Relaxed structures: Hf2NiAl3

One point defect at a time was put into Hf2NiAl3: Ni vacancy; Hf vacancy. The perfect cell has 24 atoms. Its lattice was held, and the atoms relaxed.

A neutral Ni vacancy in Hf2NiAl3 (R-3m), 24-atom cell, relaxed in r2SCAN (VASP):
{"group": "R-3m", "cell": {"a": 10.417, "c": 12.289}, "sites": [["Al", "18g", 0, 0.2486, 0.5], ["Al", "18h", 0.0843, 0.1687, 0.1658], ["Hf", "6c", 0, 0, 0.3718], ["Hf", "18h", 0.0064, 0.5032, 0.3747], ["Ni", "9e", 0, 0.5, 0]]}

A neutral Ni vacancy in Hf2NiAl3 (R-3m), 24-atom cell, relaxed in PBEsol (VASP):
{"group": "R-3m", "cell": {"a": 10.399, "c": 12.217}, "sites": [["Al", "18g", 0, 0.2488, 0.5], ["Al", "18h", 0.0842, 0.1684, 0.1652], ["Hf", "6c", 0, 0, 0.3717], ["Hf", "18h", 0.0069, 0.5035, 0.3752], ["Ni", "9e", 0, 0.5, 0]]}

A neutral Hf vacancy in Hf2NiAl3 (R-3m), 24-atom cell, relaxed in r2SCAN (VASP):
{"group": "R3m", "cell": {"a": 10.417, "c": 12.289}, "sites": [["Al", "9b", 0.0824, 0.1648, 0.1671], ["Al", "9b", 0.1682, 0.0841, 0.8372], ["Al", "18c", 0.0807, 0.4129, 0.1648], ["Hf", "3a", 0, 0, 0.382], ["Hf", "9b", 0.0032, 0.5016, 0.6257], ["Hf", "9b", 0.0187, 0.5094, 0.3708], ["Ni", "3a", 0, 0, 0.0011], ["Ni", "9b", 0.0046, 0.5023, 0.9998]]}

A neutral Hf vacancy in Hf2NiAl3 (R-3m), 24-atom cell, relaxed in PBEsol (VASP):
{"group": "R3m", "cell": {"a": 10.399, "c": 12.217}, "sites": [["Al", "9b", 0.0824, 0.1648, 0.1669], ["Al", "9b", 0.1681, 0.0841, 0.8365], ["Al", "18c", 0.0811, 0.4133, 0.1651], ["Hf", "3a", 0, 0, 0.3822], ["Hf", "9b", 0.0032, 0.5016, 0.6256], ["Hf", "9b", 0.0175, 0.5087, 0.3711], ["Ni", "3a", 0, 0, 0.0008], ["Ni", "9b", 0.0052, 0.5026, 0.9999]]}
